Relaxed structures from a DFT study of interstitial Cu in Si2ON2 (Cmc21)

They can include metastable forms and reference structures, such as a clean host or a free molecule. Learned potentials proposed many of the starting structures, and made any amorphous part.

A periodic cell (CuN64O32Si64, charge -2, atomic moments summing to 0.4 μB), relaxed in r2SCAN:
161
Lattice="-8.8846 0 9.712 8.8846 0 9.712 -8.8846 11.0019 0" pbc="T T T"
N -6.38 7.567 0.766
Si -2.831 1.98 2.444
Si -5.993 7.419 2.437
Si -7.306 10.175 2.432
O -4.427 7.094 2.675
O -8.885 9.85 2.658
N -1.954 0.676 3.184
N 1.953 0.677 3.185
N -2.457 3.466 3.186
N -6.934 6.184 3.191
N -6.382 8.931 3.186
Si -2.843 3.602 4.836
Si -1.506 6.297 4.835
Si -1.576 0.837 4.855
Si 1.576 0.837 4.855
Si -6.005 3.576 4.86
Si -7.307 6.325 4.865
Si -11.765 9.079 4.859
Si -6.005 9.08 4.859
O 0 1.121 5.108
O -4.437 3.88 5.098
O -8.885 6.646 5.1
O -4.433 9.401 5.1
N -6.389 2.066 5.614
N -2.485 2.079 5.617
N 2.483 2.081 5.618
N -6.935 4.815 5.616
N -6.386 7.572 5.613
N -2.494 7.552 5.6
N -10.842 10.323 5.611
N -6.928 10.324 5.611
N -2.003 4.85 5.66
Si -6.004 1.932 7.287
Si -2.859 1.933 7.283
Si 2.858 1.934 7.283
Si -7.307 4.676 7.296
Si -1.578 4.683 7.292
Si 1.577 4.684 7.292
Si -11.756 7.42 7.29
Si -6.014 7.421 7.29
Si -2.861 7.412 7.265
Si -10.462 10.175 7.282
Si -7.308 10.176 7.282
Si -1.577 10.163 7.272
O -4.433 1.599 7.526
O 4.432 1.599 7.526
O -8.885 4.348 7.515
O 0 4.364 7.542
O -4.438 7.108 7.526
O -8.885 9.853 7.516
N -6.921 0.67 8.028
N -1.941 0.682 8.042
N 1.941 0.683 8.042
N -6.382 3.43 8.045
N -10.837 6.183 8.036
N -6.933 6.184 8.036
N -11.384 8.936 8.04
N -6.385 8.937 8.04
N -2.493 8.925 8.037
N -2.488 3.43 8.056
N 2.488 3.432 8.056
N -1.946 6.188 8.063
N 1.945 6.189 8.062
Si -7.276 0.809 9.696
Si -1.574 0.829 9.716
Si 1.574 0.83 9.716
Si 7.275 0.808 9.696
Si -11.732 3.619 9.739
Si -6.038 3.62 9.74
Si -2.875 3.574 9.72
Si 2.875 3.576 9.72
Si -10.449 6.311 9.729
Si -7.321 6.312 9.729
Si -1.575 6.326 9.727
Si 1.574 6.327 9.727
Si -14.893 9.066 9.708
Si -11.748 9.065 9.72
Si -6.021 9.066 9.72
Si -2.876 9.065 9.708
O -8.885 1.129 9.903
O -8.885 6.732 9.857
O -13.325 9.406 9.949
O -4.444 9.406 9.949
O 0 1.156 9.96
O -4.443 3.889 9.96
O 4.443 3.891 9.959
O 0 6.65 9.984
N -6.39 2.065 10.456
N -2.5 2.065 10.476
N 2.5 2.066 10.475
N 6.387 2.063 10.455
N -10.823 4.837 10.476
N -6.946 4.838 10.477
N -1.945 4.814 10.48
N 1.944 4.815 10.48
N -11.382 7.568 10.468
N -6.388 7.569 10.468
N -2.506 7.566 10.478
N -15.822 10.309 10.464
N -10.829 10.32 10.465
N -6.94 10.322 10.465
N -1.947 10.308 10.464
Cu -8.882 2.901 11.127
Si -2.894 1.923 12.145
Si 2.893 1.924 12.144
Si -2.893 7.418 12.149
Si -10.466 10.167 12.141
Si -7.303 10.168 12.141
Si -1.58 10.175 12.143
Si -6.055 1.981 12.157
Si -10.055 4.603 12.211
Si -7.716 4.604 12.212
Si -1.577 4.673 12.152
Si 1.576 4.673 12.152
Si -11.714 7.372 12.151
Si -6.057 7.373 12.151
O -4.469 1.626 12.38
O 4.468 1.626 12.38
O 0 4.357 12.398
O -4.459 7.094 12.388
O -8.885 9.875 12.383
N -1.965 0.678 12.895
N 1.965 0.678 12.895
N -2.496 3.427 12.901
N 2.496 3.428 12.901
N -6.428 3.467 12.898
N -10.765 6.183 12.889
N -7.005 6.184 12.89
N -1.952 6.184 12.903
N -11.385 8.926 12.886
N -6.384 8.927 12.886
N -2.502 8.93 12.898
O -8.886 4.548 13.529
Si -6.042 3.603 14.548
Si -7.377 6.299 14.548
Si -1.579 0.822 14.564
Si 1.579 0.823 14.564
Si -2.88 3.575 14.572
Si -1.577 6.324 14.577
Si -11.744 9.05 14.56
Si -6.025 9.051 14.56
O 0 1.145 14.796
O -4.448 3.88 14.81
O -4.452 9.401 14.812
O -8.885 6.769 14.986
N -2.496 2.065 15.326
N -1.95 4.815 15.328
N -6.391 7.554 15.313
N -2.499 7.571 15.325
N -10.827 10.311 15.314
N -6.942 10.312 15.314
N -6.882 4.851 15.372
Si -2.881 1.931 16.998
Si -1.579 4.675 17.008
Si -6.025 7.413 16.977
Si -7.307 10.164 16.984
O -4.447 7.108 17.238
O -8.885 9.864 17.239
N -1.964 0.67 17.739
N -6.391 8.926 17.75
N -2.503 3.429 17.756

A periodic cell (CuN64O32Si64, atomic moments summing to 0.5 μB), relaxed in r2SCAN:
161
Lattice="-8.8846 0 9.712 8.8846 0 9.712 -8.8846 11.0019 0" pbc="T T T"
N -6.38 7.567 0.751
Si -2.878 1.916 2.433
Si -6.018 7.424 2.426
Si -7.31 10.171 2.424
Si -1.579 4.683 2.457
O -4.446 7.1 2.675
O -8.885 9.845 2.664
N -1.944 0.681 3.183
N 1.944 0.68 3.183
N -2.496 3.428 3.186
N -6.947 6.185 3.175
N -6.388 8.93 3.185
Si -6.004 3.579 4.849
Si -7.309 6.333 4.848
Si -1.571 0.826 4.855
Si 1.571 0.826 4.855
Si -2.862 3.575 4.862
Si -1.573 6.334 4.867
Si -11.753 9.082 4.856
Si -6.017 9.082 4.856
O 0 1.153 5.101
O -4.433 3.899 5.098
O -8.885 6.646 5.094
O -4.444 9.407 5.103
N -6.384 2.071 5.606
N -2.495 2.066 5.614
N 2.495 2.066 5.614
N -6.909 4.832 5.597
N -1.938 4.818 5.614
N -6.388 7.573 5.611
N -2.503 7.573 5.616
N -10.826 10.321 5.612
N -6.943 10.32 5.613
Si -6.012 1.921 7.279
Si -2.871 1.919 7.286
Si 2.871 1.919 7.286
Si -7.296 4.678 7.26
Si -1.573 4.671 7.289
Si 1.573 4.671 7.289
Si -11.751 7.425 7.283
Si -6.018 7.426 7.283
Si -2.874 7.425 7.288
Si -10.456 10.176 7.284
Si -7.314 10.176 7.285
Si -1.572 10.175 7.287
O -8.885 4.354 7.391
O -4.442 1.582 7.527
O 4.442 1.582 7.527
O 0 4.346 7.537
O -4.447 7.097 7.532
O -8.885 9.85 7.531
N -6.952 0.69 8.041
N -1.941 0.682 8.042
N 1.941 0.682 8.042
N -6.35 3.45 8.014
N -2.506 3.431 8.04
N 2.506 3.432 8.04
N -10.819 6.183 8.04
N -6.95 6.183 8.041
N -1.945 6.184 8.04
N 1.944 6.183 8.04
N -11.376 8.932 8.04
N -6.393 8.932 8.041
N -2.506 8.936 8.04
Si -7.306 0.814 9.72
Si -1.571 0.83 9.715
Si 1.571 0.83 9.715
Si 7.307 0.815 9.72
Si -11.742 3.565 9.704
Cu -8.886 3.608 9.729
Si -6.027 3.565 9.704
Si -2.883 3.578 9.713
Si 2.883 3.579 9.714
Si -10.455 6.341 9.713
Si -7.314 6.341 9.713
Si -1.575 6.328 9.713
Si 1.574 6.327 9.713
Si -14.886 9.076 9.713
Si -11.746 9.08 9.712
Si -6.024 9.081 9.713
Si -2.884 9.076 9.712
O 0 1.16 9.961
O -4.455 3.905 9.963
O 4.455 3.905 9.963
O 0 6.646 9.959
O -8.884 6.681 9.97
O -13.315 9.4 9.955
O -4.454 9.4 9.955
O -8.885 0.993 10.053
N -6.362 2.05 10.468
N 6.361 2.05 10.467
N -2.505 2.067 10.466
N 2.506 2.067 10.466
N -10.826 4.826 10.483
N -6.943 4.826 10.484
N -1.95 4.817 10.463
N 1.949 4.817 10.463
N -11.385 7.57 10.472
N -6.384 7.57 10.472
N -2.506 7.567 10.463
N -15.79 10.314 10.474
N -10.821 10.319 10.469
N -6.949 10.319 10.469
N -1.98 10.314 10.474
Si -6.007 1.916 12.145
Si -2.868 1.923 12.141
Si 2.868 1.923 12.141
Si -1.573 4.674 12.135
Si 1.573 4.674 12.135
Si -11.761 7.428 12.145
Si -6.009 7.429 12.146
Si -2.867 7.424 12.137
Si -10.455 10.175 12.143
Si -7.315 10.175 12.143
Si -1.575 10.172 12.136
Si -7.305 4.683 12.17
O -4.437 1.597 12.402
O 4.437 1.597 12.403
O 0 4.347 12.376
O -8.885 4.397 12.449
O -4.439 7.1 12.387
O -8.885 9.843 12.391
N -1.937 0.684 12.894
N 1.937 0.684 12.894
N -6.387 3.428 12.899
N -2.5 3.435 12.891
N 2.5 3.435 12.891
N -10.839 6.191 12.908
N -6.929 6.191 12.908
N -1.938 6.186 12.887
N -11.387 8.937 12.897
N -6.383 8.938 12.898
N -2.497 8.93 12.896
Si -1.571 0.83 14.568
Si 1.571 0.83 14.568
Si -6.022 3.575 14.574
Si -2.881 3.579 14.56
Si -7.311 6.334 14.579
Si -1.575 6.333 14.56
Si -11.756 9.083 14.572
Si -6.013 9.084 14.573
O 0 1.156 14.815
O -4.451 3.899 14.81
O -8.884 6.661 14.821
O -4.44 9.407 14.815
N -2.5 2.071 15.318
N -6.947 4.818 15.326
N -1.976 4.833 15.309
N -6.382 7.573 15.328
N -2.496 7.573 15.323
N -10.829 10.323 15.326
N -6.941 10.323 15.326
Si -2.873 1.921 16.99
Si -1.589 4.678 16.972
Si -6.011 7.425 17
Si -7.313 10.175 17
O -4.437 7.097 17.244
O -8.885 9.843 17.241
N -2.535 3.45 17.725
N -1.933 0.69 17.753
N -6.379 8.937 17.752

A periodic cell (CuN64O32Si64, charge +2, atomic moments summing to 0.8 μB), relaxed in r2SCAN:
161
Lattice="-8.8846 0 9.712 8.8846 0 9.712 -8.8846 11.0019 0" pbc="T T T"
N -6.396 7.576 0.759
Si -2.883 1.915 2.443
Si -6.022 7.425 2.431
Si -7.319 10.175 2.44
Si -1.574 4.666 2.476
O -4.45 7.092 2.681
O -8.885 9.854 2.696
N -1.938 0.69 3.184
N 1.939 0.69 3.184
N -2.526 3.438 3.182
N -6.946 6.184 3.187
N -6.383 8.94 3.182
Si -1.571 0.831 4.864
Si 1.571 0.83 4.865
Si -6.025 3.576 4.854
Si -2.887 3.582 4.87
Si -7.317 6.337 4.856
Si -1.574 6.332 4.858
Si -11.756 9.084 4.857
Si -6.013 9.084 4.858
O 0 1.16 5.107
O -4.457 3.912 5.115
O -8.884 6.664 5.119
O -4.442 9.405 5.104
N -6.388 2.065 5.609
N -2.506 2.07 5.612
N 2.506 2.07 5.612
N -6.969 4.812 5.613
N -1.948 4.821 5.607
N -6.382 7.569 5.611
N -2.499 7.568 5.61
N -10.828 10.321 5.614
N -6.941 10.321 5.615
Si -6.011 1.907 7.272
Si -2.869 1.923 7.289
Si 2.868 1.923 7.29
Si -7.303 4.679 7.28
Si -1.572 4.672 7.284
Si 1.571 4.672 7.284
Si -11.766 7.431 7.279
Si -6.003 7.432 7.28
Si -2.867 7.42 7.285
Si -10.456 10.172 7.289
Si -7.314 10.172 7.289
Si -1.571 10.163 7.277
O -4.444 1.604 7.541
O 4.444 1.606 7.54
O -0.001 4.339 7.522
O -4.439 7.092 7.533
O -8.885 9.844 7.534
O -8.884 4.32 7.644
N -6.944 0.678 8.035
N -1.944 0.682 8.04
N 1.945 0.682 8.041
N -6.402 3.42 8.045
N -2.51 3.438 8.042
N 2.508 3.438 8.043
N -10.832 6.182 8.037
N -6.937 6.181 8.037
N -1.938 6.183 8.038
N 1.938 6.182 8.038
N -11.391 8.932 8.045
N -6.379 8.932 8.045
N -2.497 8.932 8.04
Si -7.304 0.829 9.699
Si -1.573 0.824 9.714
Si 1.573 0.824 9.714
Si 7.303 0.829 9.699
Si -5.986 3.565 9.701
Si -2.865 3.588 9.717
Si 2.865 3.588 9.718
Si 5.986 3.564 9.701
Si -1.569 6.333 9.711
Si 1.569 6.333 9.712
Si -10.448 6.363 9.696
Si -7.32 6.363 9.696
Si -14.917 9.081 9.714
Si -11.777 9.081 9.713
Si -5.992 9.081 9.714
Si -2.852 9.082 9.714
O -8.885 1.35 9.908
Cu -8.887 3.618 9.859
O 0 1.142 9.969
O -4.45 3.951 9.98
O 4.45 3.951 9.979
O -8.884 6.703 9.951
O 0 6.655 9.959
O -13.347 9.414 9.969
O -4.423 9.415 9.969
N -10.663 4.74 10.426
N -7.106 4.74 10.426
N -6.388 2.074 10.471
N -2.508 2.07 10.462
N 2.508 2.07 10.462
N 6.387 2.074 10.471
N -1.943 4.825 10.47
N 1.943 4.825 10.47
N -11.413 7.545 10.464
N -6.356 7.545 10.464
N -2.49 7.575 10.471
N -15.872 10.328 10.462
N -10.837 10.312 10.466
N -6.933 10.311 10.466
N -1.898 10.328 10.462
Si -2.861 1.921 12.139
Si 2.861 1.92 12.139
Si -1.569 4.675 12.142
Si 1.569 4.674 12.142
Si -11.77 7.427 12.146
Si -5.999 7.427 12.146
Si -2.863 7.425 12.143
Si -10.456 10.169 12.137
Si -7.314 10.169 12.137
Si -6.002 1.915 12.155
Si -7.31 4.665 12.187
Si -1.567 10.176 12.152
O -4.435 1.59 12.38
O 4.435 1.59 12.38
O -8.885 4.312 12.426
O 0 4.346 12.388
O -4.434 7.092 12.394
O -8.885 9.839 12.38
N -1.937 0.68 12.892
N 1.937 0.679 12.892
N -6.359 3.437 12.894
N -2.496 3.432 12.895
N 2.497 3.432 12.895
N -10.831 6.181 12.884
N -6.937 6.18 12.884
N -1.938 6.185 12.899
N -11.386 8.931 12.893
N -6.383 8.93 12.893
N -2.502 8.94 12.894
Si -1.567 0.824 14.565
Si 1.568 0.824 14.565
Si -5.997 3.582 14.582
Si -2.86 3.576 14.565
Si -7.31 6.332 14.57
Si -1.566 6.337 14.568
Si -11.757 9.079 14.568
Si -6.012 9.079 14.568
O 0 1.153 14.821
O -4.427 3.911 14.826
O -8.884 6.649 14.794
O -4.443 9.405 14.816
N -2.497 2.066 15.321
N -6.937 4.821 15.32
N -1.916 4.812 15.325
N -6.385 7.568 15.322
N -2.501 7.569 15.322
N -10.827 10.318 15.32
N -6.942 10.317 15.32
Si -2.873 1.907 16.984
Si -1.581 4.679 16.992
Si -6.018 7.42 16.998
Si -7.314 10.163 16.99
O -4.446 7.092 17.245
O -8.885 9.853 17.247
N -1.941 0.678 17.747
N -2.482 3.42 17.757
N -6.388 8.932 17.752

A periodic cell (CuN32O16Si32, charge +1), relaxed in r2SCAN:
81
Lattice="8.8846 -5.5009 0 -8.8846 -5.5009 0 0 -5.5009 -9.712" pbc="T T T"
Cu -0.002 -7.2 -9.66
O -0.005 -15.275 -9.461
O -4.446 -12.54 -9.455
O -0.001 -9.676 -9.514
O 4.438 -12.544 -9.447
N -2.529 -14.437 -8.965
N 2.518 -14.44 -8.97
N -1.904 -11.677 -8.973
N 1.898 -11.674 -8.974
N -2.526 -8.936 -8.963
N 2.524 -8.936 -8.966
N -1.823 -6.239 -8.997
N 1.815 -6.238 -8.997
Si -1.568 -11.821 -7.287
Si 1.563 -11.821 -7.288
Si -6.016 -9.068 -7.288
Si -2.885 -9.081 -7.283
Si 2.879 -9.08 -7.284
Si 6.009 -9.07 -7.283
Si -1.571 -6.332 -7.257
Si 1.567 -6.332 -7.258
O -0.003 -12.15 -7.023
O -4.452 -9.41 -7.033
O 4.444 -9.413 -7.029
O -0.002 -6.667 -6.977
N -2.503 -13.059 -6.542
N 2.499 -13.058 -6.544
N -6.949 -10.313 -6.55
N -1.944 -10.311 -6.537
N 1.934 -10.308 -6.54
N 6.942 -10.315 -6.546
N -2.522 -7.561 -6.541
N 2.519 -7.56 -6.541
Si -1.572 -10.161 -4.864
Si 1.565 -10.159 -4.864
Si -6.023 -7.415 -4.867
Si -2.886 -7.416 -4.859
Si 2.881 -7.415 -4.858
Si 6.018 -7.416 -4.866
Si -1.574 -4.669 -4.864
Si 1.569 -4.668 -4.867
O -0.003 -9.827 -4.611
O -4.455 -7.082 -4.609
O 4.451 -7.084 -4.607
O -0.002 -4.341 -4.624
N -1.926 -11.681 -4.109
N 1.918 -11.681 -4.112
N -6.389 -8.928 -4.117
N -2.506 -8.928 -4.108
N 2.499 -8.926 -4.111
N 6.385 -8.928 -4.114
N -1.949 -6.18 -4.112
N 1.945 -6.177 -4.113
Si -2.874 -9.073 -2.438
Si 2.867 -9.072 -2.438
Si -7.302 -6.325 -2.442
Si -1.573 -6.326 -2.439
Si 1.57 -6.327 -2.441
Si 7.29 -6.325 -2.438
Si -2.882 -3.586 -2.446
Si 2.874 -3.583 -2.449
O -4.443 -9.408 -2.184
O 4.434 -9.412 -2.185
O -0.002 -6.646 -2.185
O -0.006 -12.191 -2.119
N -1.948 -10.317 -1.676
N 1.929 -10.315 -1.683
N -6.377 -7.568 -1.685
N -2.501 -7.565 -1.676
N 2.502 -7.562 -1.676
N 6.365 -7.568 -1.685
N -1.946 -4.813 -1.683
N 1.941 -4.813 -1.687
Si -2.871 -7.405 -0.006
Si 2.862 -7.406 -0.004
Si -1.578 -4.655 -0.015
Si 1.573 -4.654 -0.019
Si -7.327 -4.642 -0.015
Si 7.318 -4.639 -0.01
Si -2.897 -1.927 -0.013
Si 2.889 -1.929 -0.015

A periodic cell (CuN64O32Si64, charge +1), relaxed in r2SCAN:
161
Lattice="-8.8846 0 9.712 8.8846 0 9.712 -8.8846 11.0019 0" pbc="T T T"
N -6.37 7.565 0.756
Si -2.885 1.926 2.433
Si -1.572 4.669 2.426
Si -6.002 7.417 2.437
Si -10.46 10.171 2.466
Si -7.312 10.171 2.466
O -4.435 7.093 2.678
O -8.886 9.843 2.735
N -1.95 0.683 3.178
N 1.948 0.683 3.178
N -2.504 3.43 3.18
N -6.943 6.189 3.183
N -6.367 8.938 3.181
Si -1.576 0.83 4.861
Si 1.574 0.83 4.861
Si -6.016 3.583 4.854
Si -2.874 3.58 4.854
Si -7.314 6.334 4.861
Si -1.57 6.327 4.851
Si -11.768 9.082 4.866
Si -6.003 9.082 4.866
O -0.001 1.151 5.089
O -4.444 3.906 5.101
O -8.885 6.662 5.101
O -4.432 9.411 5.109
N -6.385 2.071 5.61
N -2.503 2.07 5.609
N 2.501 2.07 5.609
N -6.943 4.822 5.61
N -1.945 4.819 5.607
N -6.381 7.573 5.613
N -2.498 7.568 5.606
N -10.831 10.319 5.61
N -6.94 10.32 5.61
Si -6.01 1.929 7.28
Si -2.871 1.921 7.284
Si 2.869 1.921 7.284
Si -7.315 4.674 7.285
Si -1.572 4.67 7.277
Si 1.569 4.67 7.278
Si -11.754 7.424 7.289
Si -6.017 7.424 7.289
Si -2.877 7.414 7.271
Si -10.458 10.175 7.287
Si -7.314 10.175 7.287
Si -1.59 10.176 7.279
O -4.444 1.592 7.532
O 4.442 1.593 7.531
O -8.886 4.344 7.531
O -0.002 4.354 7.533
O -4.444 7.096 7.533
O -8.886 9.846 7.526
N -6.946 0.681 8.042
N -1.942 0.684 8.04
N 1.941 0.684 8.039
N -6.385 3.431 8.04
N -2.499 3.434 8.035
N 2.497 3.435 8.035
N -10.827 6.184 8.039
N -6.945 6.184 8.039
N -1.943 6.184 8.035
N 1.941 6.184 8.035
N -11.395 8.939 8.042
N -6.375 8.94 8.042
N -2.505 8.929 8.038
Si -1.571 0.83 9.713
Si 1.569 0.83 9.712
Si -7.319 0.856 9.708
Si 7.317 0.856 9.708
Si -11.773 3.582 9.71
Si -5.999 3.582 9.71
Si -2.857 3.581 9.71
Si 2.855 3.581 9.71
Si -10.46 6.328 9.713
Si -7.312 6.328 9.713
Si -1.579 6.336 9.704
Si 1.576 6.336 9.703
Si -14.882 9.064 9.706
Si -11.756 9.089 9.717
Si -6.016 9.089 9.717
Si -2.89 9.064 9.706
Cu 0 9.265 9.781
O -0.001 6.796 9.925
O -8.885 1.209 9.96
O -0.001 1.155 9.958
O -4.428 3.912 9.962
O 4.426 3.912 9.962
O -8.886 6.646 9.964
O -13.336 9.444 9.976
O -4.436 9.443 9.977
N -15.945 10.264 10.439
N -1.827 10.264 10.439
N -6.357 2.052 10.463
N -2.492 2.075 10.469
N 2.491 2.075 10.469
N 6.355 2.052 10.464
N -10.836 4.814 10.466
N -6.936 4.814 10.466
N -1.909 4.825 10.457
N 1.905 4.825 10.457
N -11.393 7.572 10.464
N -6.379 7.572 10.464
N -2.517 7.565 10.468
N -10.829 10.325 10.471
N -6.943 10.325 10.471
Si -6.001 1.926 12.145
Si -2.863 1.926 12.141
Si 2.861 1.926 12.14
Si -7.315 4.669 12.138
Si -1.569 4.677 12.144
Si 1.566 4.677 12.144
Si -11.748 7.423 12.141
Si -6.024 7.424 12.141
Si -2.885 7.417 12.149
Si -10.456 10.179 12.143
Si -7.316 10.179 12.143
O -4.434 1.594 12.389
O 4.433 1.594 12.389
O -8.886 4.337 12.379
O -0.001 4.354 12.397
O -4.452 7.093 12.391
O -8.886 9.85 12.389
N -1.939 0.687 12.9
N 1.937 0.687 12.9
N -6.382 3.43 12.892
N -2.5 3.44 12.892
N 2.499 3.441 12.891
N -10.82 6.182 12.89
N -6.951 6.182 12.889
N -1.943 6.188 12.895
N -11.383 8.935 12.894
N -6.389 8.935 12.894
N -2.52 8.937 12.893
Si -1.569 0.836 14.57
Si 1.567 0.836 14.569
Si -6.013 3.581 14.567
Si -2.87 3.583 14.566
Si -7.317 6.327 14.563
Si -1.573 6.334 14.573
Si -11.749 9.078 14.564
Si -6.022 9.078 14.565
O -0.001 1.159 14.83
O -4.442 3.906 14.814
O -8.886 6.655 14.818
O -4.454 9.411 14.821
N -2.502 2.071 15.323
N -6.943 4.819 15.32
N -1.944 4.822 15.323
N -6.389 7.568 15.318
N -2.505 7.572 15.325
N -10.809 10.316 15.324
N -6.963 10.316 15.324
Si -2.876 1.928 16.992
Si -1.572 4.674 16.997
Si -6.01 7.414 16.983
Si -7.298 10.176 16.992
O -4.444 7.097 17.246
O -8.886 9.814 17.314
N -6.382 8.929 17.75
N -1.94 0.681 17.754
N -2.501 3.43 17.753

A periodic cell (CuN32O16Si32, charge +1), relaxed in r2SCAN:
81
Lattice="8.8846 -5.5009 0 -8.8846 -5.5009 0 0 -5.5009 -9.712" pbc="T T T"
Cu 0.001 -12.834 -9.604
O 0.003 -15.157 -9.514
O 0.003 -9.791 -9.46
O -4.443 -12.551 -9.447
O 4.449 -12.551 -9.447
N -2.528 -14.448 -8.962
N 2.533 -14.448 -8.962
N -1.813 -11.754 -8.995
N 1.818 -11.753 -8.995
N -6.988 -11.684 -8.972
N 6.994 -11.685 -8.973
N -2.519 -8.95 -8.967
N 2.525 -8.949 -8.967
Si -1.567 -11.845 -7.256
Si 1.571 -11.845 -7.256
Si -5.997 -9.09 -7.279
Si -2.867 -9.08 -7.284
Si 2.873 -9.08 -7.285
Si 6.002 -9.091 -7.279
Si -1.563 -6.328 -7.283
Si 1.567 -6.328 -7.283
O 0.001 -12.183 -6.972
O -4.432 -9.422 -7.027
O 4.436 -9.423 -7.026
O 0.002 -6.655 -7.016
N -2.521 -13.072 -6.538
N 2.525 -13.071 -6.538
N -6.941 -10.318 -6.535
N -1.936 -10.325 -6.546
N 1.94 -10.325 -6.547
N 6.946 -10.318 -6.534
N -2.497 -7.568 -6.542
N 2.503 -7.568 -6.541
Si -1.569 -10.18 -4.864
Si 1.574 -10.18 -4.864
Si -5.997 -7.425 -4.855
Si -2.859 -7.425 -4.864
Si 2.864 -7.425 -4.864
Si 6.002 -7.426 -4.855
Si -1.565 -4.668 -4.859
Si 1.571 -4.668 -4.86
O 0.003 -9.854 -4.621
O -4.427 -7.091 -4.605
O 4.432 -7.092 -4.605
O 0.003 -4.331 -4.61
N -1.946 -11.689 -4.11
N 1.951 -11.689 -4.109
N -6.376 -8.938 -4.106
N -2.495 -8.939 -4.113
N 2.5 -8.939 -4.114
N 6.382 -8.938 -4.105
N -1.915 -6.192 -4.108
N 1.921 -6.191 -4.107
Si -2.877 -9.095 -2.446
Si 2.881 -9.094 -2.446
Si -7.31 -6.338 -2.437
Si -1.581 -6.337 -2.435
Si 1.586 -6.337 -2.435
Si 7.315 -6.338 -2.438
Si -2.869 -3.583 -2.433
Si 2.874 -3.583 -2.433
O 0.002 -12.16 -2.186
O -4.443 -9.423 -2.179
O 4.448 -9.423 -2.18
O 0.002 -6.702 -2.111
N -1.938 -10.324 -1.683
N 1.944 -10.324 -1.684
N -6.38 -7.574 -1.673
N -2.513 -7.578 -1.684
N 2.517 -7.578 -1.682
N 6.385 -7.574 -1.674
N -1.934 -4.827 -1.676
N 1.939 -4.827 -1.677
Si -2.892 -7.44 -0.012
Si 2.897 -7.439 -0.012
Si -7.303 -4.661 -0.016
Si -1.558 -4.656 -0.011
Si 1.563 -4.655 -0.012
Si 7.308 -4.661 -0.015
Si -2.861 -1.915 -0.002
Si 2.866 -1.914 -0.002
